Relaxed structures: V5Cr3

The outermost plane of Cr on both faces of a (110) film of V5Cr3 was replaced by Ti, Fe or Mo. The film has 32 atoms in its cell. They relaxed, at the in-plane lattice that an earlier step gave it.

A (110) film of V5Cr3, about 8 Å thick, relaxed in PBEsol:
32
Lattice="11.6347 0 0 0 4.0912 0 0 0 19.1368" pbc="T T F"
Cr 1.449 0 6.597
V 4.431 0 6.58
V 7.204 0 6.58
Cr 10.186 0 6.597
V 0 2.046 6.601
V 2.798 2.046 6.562
Cr 5.817 2.046 6.598
V 8.836 2.046 6.562
V 0 0 8.546
V 2.855 0 8.533
Cr 5.817 0 8.534
V 8.78 0 8.533
Cr 1.456 2.046 8.535
V 4.392 2.046 8.531
V 7.243 2.046 8.531
Cr 10.179 2.046 8.535
Cr 1.456 0 10.601
V 4.392 0 10.605
V 7.243 0 10.605
Cr 10.179 0 10.601
V 0 2.046 10.591
V 2.855 2.046 10.604
Cr 5.817 2.046 10.602
V 8.78 2.046 10.604
V 0 0 12.536
Cr 5.817 0 12.539
Cr 1.449 2.046 12.54
Cr 10.186 2.046 12.54
V 2.798 0 12.575
V 8.836 0 12.575
V 4.431 2.046 12.556
V 7.204 2.046 12.556

A (110) film of V5Cr3, about 8 Å thick, with Ti for the outermost Cr, relaxed in PBEsol:
32
Lattice="11.6347 0 0 0 4.0912 0 0 0 19.013" pbc="T T F"
Ti 1.451 0 6.197
Ti 10.183 0 6.197
Ti 5.817 2.046 6.177
V 4.304 0 6.525
V 7.33 0 6.525
V 2.988 2.046 6.51
V 8.647 2.046 6.51
V 0 2.046 6.589
V 0 0 8.494
V 2.83 0 8.506
Cr 5.817 0 8.462
V 8.805 0 8.506
Cr 1.465 2.046 8.467
V 4.418 2.046 8.504
V 7.217 2.046 8.504
Cr 10.17 2.046 8.467
Cr 1.465 0 10.546
V 4.418 0 10.509
V 7.217 0 10.509
Cr 10.17 0 10.546
V 0 2.046 10.519
V 2.83 2.046 10.507
V 8.805 2.046 10.507
Cr 5.817 2.046 10.551
V 0 0 12.424
V 2.988 0 12.503
V 8.647 0 12.503
V 4.304 2.046 12.488
V 7.33 2.046 12.488
Ti 5.817 0 12.836
Ti 1.451 2.046 12.816
Ti 10.183 2.046 12.816

A (110) film of V5Cr3, about 8 Å thick, with Fe for the outermost Cr, relaxed in PBEsol:
32
Lattice="11.6347 0 0 0 4.0912 0 0 0 19.013" pbc="T T F"
V 4.437 0 6.513
V 7.197 0 6.513
V 0 2.046 6.518
V 2.777 2.046 6.514
V 8.857 2.046 6.514
Fe 1.449 0 6.645
Fe 10.185 0 6.645
Fe 5.817 2.046 6.632
V 0 0 8.49
V 2.864 0 8.474
Cr 5.817 0 8.462
V 8.771 0 8.474
Cr 1.445 2.046 8.474
V 4.389 2.046 8.466
V 7.245 2.046 8.466
Cr 10.19 2.046 8.474
Cr 1.445 0 10.539
V 4.389 0 10.547
V 7.245 0 10.547
Cr 10.19 0 10.539
V 0 2.046 10.523
V 2.864 2.046 10.539
V 8.771 2.046 10.539
Cr 5.817 2.046 10.551
Fe 5.817 0 12.381
Fe 1.449 2.046 12.368
Fe 10.185 2.046 12.368
V 0 0 12.495
V 2.777 0 12.499
V 8.857 0 12.499
V 4.437 2.046 12.5
V 7.197 2.046 12.5

A (110) film of V5Cr3, about 8 Å thick, with Mo for the outermost Cr, relaxed in PBEsol:
32
Lattice="11.6347 0 0 0 4.0912 0 0 0 19.013" pbc="T T F"
Mo 1.484 0 6.323
Mo 10.151 0 6.323
Mo 5.817 2.046 6.325
V 4.389 0 6.456
V 7.245 0 6.456
V 0 2.046 6.497
V 2.875 2.046 6.46
V 8.76 2.046 6.46
V 0 0 8.503
V 2.866 0 8.483
Cr 5.817 0 8.468
V 8.769 0 8.483
Cr 1.452 2.046 8.47
V 4.392 2.046 8.485
V 7.242 2.046 8.485
Cr 10.182 2.046 8.47
Cr 1.452 0 10.543
V 4.392 0 10.528
V 7.242 0 10.528
Cr 10.182 0 10.543
V 0 2.046 10.51
V 2.866 2.046 10.53
Cr 5.817 2.046 10.545
V 8.769 2.046 10.53
V 0 0 12.516
V 2.875 0 12.553
V 8.76 0 12.553
V 4.389 2.046 12.557
V 7.245 2.046 12.557
Mo 5.817 0 12.688
Mo 1.484 2.046 12.69
Mo 10.151 2.046 12.69
